Relaxed structures: Al6GaBP8

One point defect at a time was put into Al6GaBP8: Al-on-P antisite (next to 1 B); B-on-P antisite (next to 3 Al and 1 Ga). The perfect cell has 32 atoms. Its lattice was held, and the atoms relaxed.

Al6GaBP8 (I-4m2), relaxed in PBEsol:
{"group": "I-4m2", "cell": {"a": 7.574, "c": 10.711}, "sites": [["Al", "4e", 0, 0, 0.2493], ["Al", "8g", 0.2491, 0.2491, 0], ["B", "2d", 0, 0.5, 0.75], ["Ga", "2c", 0, 0.5, 0.25], ["P", "8i", 0, 0.2501, 0.375], ["P", "8i", 0, 0.274, 0.8629]]}

A neutral Al-on-P antisite (next to 1 B) in Al6GaBP8 (I-4m2), 32-atom cell, spin-polarized, relaxed in PBEsol:
32
Lattice="5.3554 -3.7869 -3.7869 -5.3554 -3.7869 -3.7869 0 7.5737 -7.5737" pbc="T T T"
P 1.329 -1.878 -11.362
Ga -0.014 0.011 -11.352
P 1.325 1.902 -11.309
P -1.355 0.021 -9.466
Al 2.766 1.785 -9.484
Al -2.698 1.931 -9.476
Al -2.551 -1.984 -9.435
P 3.974 3.775 -9.436
P -1.131 -3.843 -9.27
P -1.277 3.86 -9.309
Al -0.021 -7.521 -7.555
P 1.209 -5.507 -7.563
B 0.042 -3.847 -7.573
P 1.239 -2.167 -7.594
P -3.979 -1.915 -7.58
Al 0.042 -0.151 -7.601
Al -5.321 -0.016 -7.585
B -0.104 4.008 -7.648
P 1.175 5.594 -7.575
Al 1.065 2.228 -7.521
P -1.188 -3.815 -5.866
P -1.159 3.736 -5.883
Al 2.627 -5.648 -5.682
P 4.007 -3.779 -5.674
Al -2.664 -1.935 -5.658
Al 2.678 -1.879 -5.695
P -1.32 -0.034 -5.699
Al -2.659 1.867 -5.702
Al -0.022 -3.767 -3.775
P 1.338 -1.884 -3.794
Ga -0.006 0.005 -3.784
Al 2.655 -1.874 -1.881

A neutral B-on-P antisite (next to 3 Al and 1 Ga) in Al6GaBP8 (I-4m2), 32-atom cell, relaxed in PBEsol:
32
Lattice="5.3554 -3.7869 -3.7869 -5.3554 -3.7869 -3.7869 0 7.5737 -7.5737" pbc="T T T"
Ga -0.003 0.018 -11.375
P 1.336 1.92 -11.372
P -1.338 0.002 -9.47
Al -2.667 1.912 -9.502
Al 2.682 1.891 -9.471
P 4.006 3.808 -9.484
Al 2.677 -1.887 -9.434
P -1.239 -3.808 -9.253
P -1.176 3.799 -9.306
P 1.214 -5.505 -7.572
B -0.01 -3.787 -7.56
Al -0.003 -0.005 -7.556
Al 5.328 -0.013 -7.56
P -4.017 1.895 -7.574
P 1.212 2.072 -7.573
B 0.005 3.793 -7.586
P 1.216 5.491 -7.615
P 1.203 -2.082 -7.527
P -1.202 -3.799 -5.861
P -1.21 3.787 -5.863
P 4.013 -3.756 -5.707
Al -2.67 -1.906 -5.678
Al 2.668 1.884 -5.667
P -1.332 0.001 -5.64
Al 2.563 -1.905 -5.507
Al 0.137 -3.636 -3.795
B 1.3 -1.857 -3.769
Ga 0.134 -0.175 -3.802
P 1.31 1.869 -3.773
Al 2.577 -1.911 -2.07
Al -2.655 -1.89 -1.906
Al 0.006 -0.008 -0.024
